Relaxed structures: AlGaN2

In AlGaN2, one Al atom in 8 was replaced by Si or Zn. All runs used one cell of 32 atoms, in which the atoms and the lattice relaxed.

Si substituting for Al in AlGaN2 (P-4m2), 1 in 8, relaxed in PBEsol:
{"group": "I-42m", "cell": {"a": 8.865, "c": 8.864}, "sites": [["Al", "2b", 0, 0, 0.5], ["Al", "4c", 0, 0.5, 0], ["Al", "8i", 0.2494, 0.2494, 0.0019], ["Ga", "16j", 0.0016, 0.25, 0.2503], ["N", "8i", 0.1178, 0.1178, 0.8873], ["N", "8i", 0.1262, 0.1262, 0.3806], ["N", "16j", 0.125, 0.3744, 0.6206], ["Si", "2a", 0, 0, 0]]}

Zn substituting for Al in AlGaN2 (P-4m2), 1 in 8, spin-polarized, relaxed in PBEsol:
{"group": "I-42m", "cell": {"a": 8.919, "c": 8.856}, "sites": [["Al", "2b", 0, 0, 0.5], ["Al", "4c", 0, 0.5, 0], ["Al", "8i", 0.249, 0.249, 0.5001], ["Ga", "16j", 0.0002, 0.2502, 0.2498], ["N", "8i", 0.1241, 0.1241, 0.3797], ["N", "8i", 0.1316, 0.1316, 0.8741], ["N", "16j", 0.1244, 0.375, 0.1194], ["Zn", "2a", 0, 0, 0]]}
